Relaxed structures: Sc5ZrIn4

Films of Sc5ZrIn4 with (110) faces were cut to different thicknesses. Each has the bulk's composition, and bare surfaces. The in-plane lattice was held at the bulk's, and all atoms relaxed.

The (110) surface of Sc5ZrIn4 (P4/mmm), 4.6 Å film, relaxed in r2SCAN:
20
Lattice="20.2079 0 0 0 4.7337 0 0 0 15.3206" pbc="T T F"
Sc 8.15 2.367 6.383
Sc 12.058 2.367 6.383
In 6.273 0 6.493
In 13.935 0 6.493
Sc 0 2.367 6.505
Sc 4.214 2.367 6.516
Sc 15.994 2.367 6.516
In 2.105 0 6.586
In 18.103 0 6.586
Zr 10.104 0 6.749
Zr 10.104 2.367 8.572
In 2.105 2.367 8.735
In 18.103 2.367 8.735
Sc 0 0 8.815
Sc 4.214 0 8.804
Sc 15.994 0 8.804
In 6.273 2.367 8.827
In 13.935 2.367 8.827
Sc 8.15 0 8.937
Sc 12.058 0 8.937

The (110) surface of Sc5ZrIn4 (P4/mmm), 4.6 Å film, relaxed in PBEsol:
20
Lattice="20.301 0 0 0 4.6415 0 0 0 15.3206" pbc="T T F"
Sc 8.196 2.321 6.395
Sc 12.105 2.321 6.395
In 6.274 0 6.542
In 14.027 0 6.542
Sc 0 2.321 6.515
Sc 4.197 2.321 6.525
Sc 16.104 2.321 6.525
In 2.1 0 6.594
In 18.201 0 6.594
Zr 10.15 0 6.762
Zr 10.15 2.321 8.559
In 2.1 2.321 8.727
In 18.201 2.321 8.727
Sc 0 0 8.805
Sc 4.197 0 8.796
Sc 16.104 0 8.796
In 6.274 2.321 8.779
In 14.027 2.321 8.779
Sc 8.196 0 8.926
Sc 12.105 0 8.926

The (110) surface of Sc5ZrIn4 (P4/mmm), 7.0 Å film, relaxed in r2SCAN:
30
Lattice="20.2079 0 0 0 4.7337 0 0 0 17.6411" pbc="T T F"
In 6.006 0 6.33
In 14.202 0 6.33
In 2.009 0 6.419
In 18.198 0 6.419
Sc 0 2.367 6.468
Sc 4.017 2.367 6.45
Sc 7.936 2.367 6.478
Sc 12.272 2.367 6.478
Sc 16.191 2.367 6.45
Zr 10.104 0 6.716
Sc 0 0 8.821
Sc 4.097 0 8.821
Sc 7.998 0 8.821
Sc 12.209 0 8.821
Sc 16.111 0 8.821
In 2.035 2.367 8.821
In 6.036 2.367 8.821
Zr 10.104 2.367 8.821
In 14.171 2.367 8.821
In 18.173 2.367 8.821
Zr 10.104 0 10.925
In 2.009 0 11.222
In 18.198 0 11.222
Sc 0 2.367 11.173
Sc 4.017 2.367 11.191
Sc 7.936 2.367 11.163
Sc 12.272 2.367 11.163
Sc 16.191 2.367 11.191
In 6.006 0 11.311
In 14.202 0 11.311

The (110) surface of Sc5ZrIn4 (P4/mmm), 7.0 Å film, relaxed in PBEsol:
30
Lattice="20.301 0 0 0 4.6415 0 0 0 17.6411" pbc="T T F"
In 5.984 0 6.37
In 14.317 0 6.37
In 2.008 0 6.47
In 18.293 0 6.47
Sc 0 2.321 6.5
Sc 3.997 2.321 6.474
Sc 16.304 2.321 6.474
Sc 7.959 2.321 6.551
Sc 12.342 2.321 6.551
Zr 10.15 0 6.903
Sc 0 0 8.821
Sc 4.064 0 8.821
Sc 7.927 0 8.821
Sc 12.374 0 8.821
Sc 16.237 0 8.821
In 2.022 2.321 8.821
In 5.988 2.321 8.821
Zr 10.15 2.321 8.821
In 14.313 2.321 8.821
In 18.279 2.321 8.821
Zr 10.15 0 10.739
Sc 0 2.321 11.141
Sc 7.959 2.321 11.09
Sc 12.342 2.321 11.09
In 2.008 0 11.171
In 18.293 0 11.171
Sc 3.997 2.321 11.167
Sc 16.304 2.321 11.167
In 5.984 0 11.271
In 14.317 0 11.271
